Crystal record: Ta2WMo (P2/m)

The starting structure is that of Mo (Im-3m), with 1/2 of the Mo replaced by Ta and 1/4 of the Mo replaced by W in one ordered arrangement.

Structure relaxed by PBEsol in a DFT program. Relaxed separately: the machine-learned potential SevenNet-l3i5.

Computing times, on virtual CPUs of a shared Intel Xeon (Granite Rapids) server
Method | k-points | One run
PBEsol | 12×8×7 | 1.9 min on 1 CPU
r2SCAN | 12×8×7 | 92 s on 1 CPU
SevenNet-l3i5 | n/a | under 1 s on 1 CPU
One run is the wall time to compute the 4-atom cell from scratch, at fixed geometry with those k-points, plus any analysis of its bands, orbitals and charges, which differs between methods.

The plasma energy is the unscreened one, from the bands' slopes on the Fermi surface, which was sampled on a fine grid of its own, and not on the k-mesh. It is not the plasmon's energy, which is shifted by transitions between bands. Among metals that have been measured, Drude fits to optical data mostly come within 10% of such values for simple and noble metals. They are up to about 40% lower for transition metals and their compounds, and lower still for strongly correlated ones. The mean over directions is a root mean square. Spin-orbit coupling can matter with Ta and W: in tests on metals with 5d elements, it lowered the plasma energy by 5% typically and 17% at most. The resistivity is only the part that phonons cause in a perfect, ordered crystal, by the Boltzmann equation with harmonic phonons and no thermal expansion. In tests, half of 39 compounds measured 1.2 to 2 times PBEsol's, in part from their defects. A third measured more, carbides often several times as much, and a few somewhat less. Spin-orbit coupling is left out, and can matter with Ta or W: in tests with Ta, W, Re, Ir and Pt, leaving it out put the resistivity 4 to 36% low. The mean over directions is the inverse of the mean conductivity, and is near a polycrystal's value.

The crystal is monoclinic (P2/m). Its primitive cell in extended XYZ format, in Å:
4
Lattice="2.7956 0 0.0188 0 4.472 0 -0.8964 0 5.2492" pbc="T T T"
Mo -0.448 2.236 2.625
Ta 1.437 0 3.949
Ta 0.462 0 1.319
W 1.398 2.236 0.009

Method | Formation energy (eV/atom) | Volume per atom (Å³) | Resistivity from phonons at 300 K (mean over directions), in μΩ cm | Drude plasma energy (mean over directions), in eV
PBEsol | −0.084 | 16.43 | 6.77 | 7.64
SevenNet-l3i5 | −0.104 | 17.09 | n/a | n/a

It has no band gap in PBEsol, and the states at the Fermi level are mainly Ta d and Mo d.

At 0 K, PBEsol finds no imaginary vibration in a supercell of 72 atoms.